Relaxed structures: Zn3In2S6

A uniaxial stress strained Zn3In2S6 along [1-100]. Positive strain is tensile. The atoms and the rest of the lattice relaxed, so that the only stress is the imposed one.

Zn3In2S6 (P3m1), +0.75% uniaxial strain along [1-100], relaxed in r2SCAN+D3(BJ) (VASP):
{"group": "Cm", "cell": {"a": 6.729, "b": 3.846, "c": 18.089, "beta": 90.06}, "sites": [["In", "2a", 0.1671, 0.5, 0.963], ["In", "2a", 0.4996, 0.5, 0.5736], ["S", "2a", 0.1643, 0.5, 0.1625], ["S", "2a", 0.1655, 0.5, 0.8242], ["S", "2a", 0.1669, 0.5, 0.5012], ["S", "2a", 0.3331, 0, 0.6544], ["S", "2a", 0.3353, 0, 0.334], ["S", "2a", 0.3355, 0, 0.0178], ["Zn", "2a", 0.1675, 0.5, 0.3668], ["Zn", "2a", 0.3322, 0, 0.1997], ["Zn", "2a", 0.3332, 0, 0.7784]]}

Zn3In2S6 (P3m1), +0.75% uniaxial strain along [1-100], relaxed in rev-vdW-DF2 (VASP):
{"group": "Cm", "cell": {"a": 6.773, "b": 3.87, "c": 18.288, "beta": 90.05}, "sites": [["In", "2a", 0.1674, 0.5, 0.9625], ["In", "2a", 0.4993, 0.5, 0.5738], ["S", "2a", 0.1644, 0.5, 0.1618], ["S", "2a", 0.1665, 0.5, 0.8237], ["S", "2a", 0.1665, 0.5, 0.5012], ["S", "2a", 0.3328, 0, 0.654], ["S", "2a", 0.3341, 0, 0.3337], ["S", "2a", 0.3358, 0, 0.0193], ["Zn", "2a", 0.1662, 0.5, 0.3678], ["Zn", "2a", 0.3327, 0, 0.2], ["Zn", "2a", 0.3343, 0, 0.7779]]}

Zn3In2S6 (P3m1), +1.5% uniaxial strain along [1-100], relaxed in r2SCAN+D3(BJ) (VASP):
{"group": "Cm", "cell": {"a": 6.779, "b": 3.837, "c": 18.05, "beta": 90.11}, "sites": [["In", "2a", 0.1674, 0.5, 0.9634], ["In", "2a", 0.4991, 0.5, 0.5735], ["S", "2a", 0.1626, 0.5, 0.1625], ["S", "2a", 0.1641, 0.5, 0.8242], ["S", "2a", 0.1669, 0.5, 0.5012], ["S", "2a", 0.3327, 0, 0.6544], ["S", "2a", 0.3372, 0, 0.334], ["S", "2a", 0.3374, 0, 0.0176], ["Zn", "2a", 0.1683, 0.5, 0.3665], ["Zn", "2a", 0.3316, 0, 0.1996], ["Zn", "2a", 0.3327, 0, 0.7786]]}

Zn3In2S6 (P3m1), +1.5% uniaxial strain along [1-100], relaxed in rev-vdW-DF2 (VASP):
{"group": "Cm", "cell": {"a": 6.823, "b": 3.861, "c": 18.252, "beta": 90.1}, "sites": [["In", "2a", 0.1687, 0.5, 0.9628], ["In", "2a", 0.4986, 0.5, 0.5738], ["S", "2a", 0.1617, 0.5, 0.1618], ["S", "2a", 0.1662, 0.5, 0.5013], ["S", "2a", 0.167, 0.5, 0.8237], ["S", "2a", 0.3325, 0, 0.6539], ["S", "2a", 0.3343, 0, 0.3338], ["S", "2a", 0.3387, 0, 0.0191], ["Zn", "2a", 0.1651, 0.5, 0.3676], ["Zn", "2a", 0.3312, 0, 0.1998], ["Zn", "2a", 0.336, 0, 0.7781]]}

Zn3In2S6 (P3m1), +2.25% uniaxial strain along [1-100], relaxed in r2SCAN+D3(BJ) (VASP):
{"group": "Cm", "cell": {"a": 6.829, "b": 3.829, "c": 18.003, "beta": 90.07}, "sites": [["In", "2a", 0.1688, 0.5, 0.9641], ["In", "2a", 0.4965, 0.5, 0.5735], ["S", "2a", 0.1615, 0.5, 0.1624], ["S", "2a", 0.1647, 0.5, 0.5011], ["S", "2a", 0.1679, 0.5, 0.8244], ["S", "2a", 0.3315, 0, 0.6544], ["S", "2a", 0.3344, 0, 0.3339], ["S", "2a", 0.3401, 0, 0.0176], ["Zn", "2a", 0.164, 0.5, 0.3659], ["Zn", "2a", 0.3319, 0, 0.1993], ["Zn", "2a", 0.3386, 0, 0.779]]}

Zn3In2S6 (P3m1), +2.25% uniaxial strain along [1-100], relaxed in rev-vdW-DF2 (VASP):
{"group": "Cm", "cell": {"a": 6.874, "b": 3.852, "c": 18.214, "beta": 90.13}, "sites": [["In", "2a", 0.1693, 0.5, 0.9632], ["In", "2a", 0.498, 0.5, 0.5737], ["S", "2a", 0.1598, 0.5, 0.1618], ["S", "2a", 0.1661, 0.5, 0.5013], ["S", "2a", 0.1666, 0.5, 0.8237], ["S", "2a", 0.3322, 0, 0.6538], ["S", "2a", 0.3351, 0, 0.3338], ["S", "2a", 0.3408, 0, 0.0189], ["Zn", "2a", 0.1649, 0.5, 0.3674], ["Zn", "2a", 0.3304, 0, 0.1996], ["Zn", "2a", 0.3367, 0, 0.7783]]}

Zn3In2S6 (P3m1), +2.25% uniaxial strain along [1-100], other dimensions held, relaxed in r2SCAN+D3(BJ) (VASP):
{"group": "Cm", "cell": {"a": 6.829, "b": 3.856, "c": 18.124, "beta": 90.0}, "sites": [["In", "2a", 0.1685, 0.5, 0.0369], ["In", "2a", 0.4979, 0.5, 0.4264], ["S", "2a", 0.1639, 0.5, 0.8368], ["S", "2a", 0.1653, 0.5, 0.176], ["S", "2a", 0.1658, 0.5, 0.4982], ["S", "2a", 0.3321, 0, 0.3457], ["S", "2a", 0.3351, 0, 0.6655], ["S", "2a", 0.3385, 0, 0.9835], ["Zn", "2a", 0.1655, 0.5, 0.6334], ["Zn", "2a", 0.3333, 0, 0.8004], ["Zn", "2a", 0.3343, 0, 0.2216]]}

Zn3In2S6 (P3m1), +2.25% uniaxial strain along [1-100], other dimensions held, relaxed in rev-vdW-DF2 (VASP):
{"group": "Cm", "cell": {"a": 6.874, "b": 3.881, "c": 18.323, "beta": 90.0}, "sites": [["In", "2a", 0.1686, 0.5, 0.0376], ["In", "2a", 0.4984, 0.5, 0.4261], ["S", "2a", 0.1619, 0.5, 0.8373], ["S", "2a", 0.1663, 0.5, 0.4982], ["S", "2a", 0.1664, 0.5, 0.1766], ["S", "2a", 0.3324, 0, 0.3462], ["S", "2a", 0.3349, 0, 0.6657], ["S", "2a", 0.3386, 0, 0.9822], ["Zn", "2a", 0.1655, 0.5, 0.6323], ["Zn", "2a", 0.3316, 0, 0.8], ["Zn", "2a", 0.3356, 0, 0.2222]]}
